Monoclinic Au5Ge from first principles

Au5Ge was modelled from Cu5Ge (C2/m) by replacing Cu by Au.

The DFT code relaxed the cell in r2SCAN, with the DFT code's soft PAW datasets, plane waves to 500 eV, Gaussian smearing of 0.1 eV. A copy was also relaxed with the hybrid HSE06, PBEsol and the machine-learned potential PET-OMat-S.

Computing times, on virtual CPUs of a shared AMD EPYC server
Method | k-points | One run
r2SCAN | 11×11×7 | 1.9 min on 1 CPU
PBEsol | 11×11×7 | 65 s on 1 CPU
HISS | 9×9×6 | 51 s on 8 CPUs
HSE06 | 9×9×6 | 43 s on 8 CPUs
PET-OMat-S | n/a | under 1 s on 1 CPU
One run is the wall time to compute the 6-atom cell from scratch, at fixed geometry with those k-points, plus any analysis of its bands, orbitals and charges, which differs between methods.

HSE06 tends to make a metal's bands too wide and its moments too large, so a GGA is often nearer to measurement. The density of states is a broadened average over interpolated bands, and can be 20% or more from the value at the Fermi level itself.

The crystal is monoclinic (C2/m). Its primitive cell in extended XYZ format, in Å:
6
Lattice="4.7015 -1.99 -0.0717 4.7015 1.99 -0.0717 -1.957 0 5.6968" pbc="T T T"
Au 0 0 0
Au 1.814 0 3.755
Au 5.632 0 1.798
Au 2.834 0 0.924
Au 4.612 0 4.63
Ge -0.979 0 2.848

At 0 K, r2SCAN finds no imaginary vibration at the zone centre. In r2SCAN it is unstable against its elements.

Formation energy (eV/atom): r2SCAN gives 0.100, HSE06 gives 0.072, PBEsol gives 0.036, PET-OMat-S gives 0.030
Volume per atom (Å³): r2SCAN gives 17.67, HSE06 gives 17.64, PBEsol gives 17.16, PET-OMat-S gives 18.15
Bulk modulus (GPa): PBEsol gives 150, PET-OMat-S gives 115
Density of states at E_F (states/eV per atom): r2SCAN gives 0.32, HSE06 gives 0.27, PBEsol gives 0.33
Shear modulus (GPa): PBEsol gives 15, PET-OMat-S gives 7
Debye temperature from elasticity (K): PBEsol gives 124, PET-OMat-S gives 83

It has no band gap in r2SCAN. It has none in HISS or HSE06 either. r2SCAN+SOC in a DFT program has no result, as its relaxation didn't settle in 14 steps.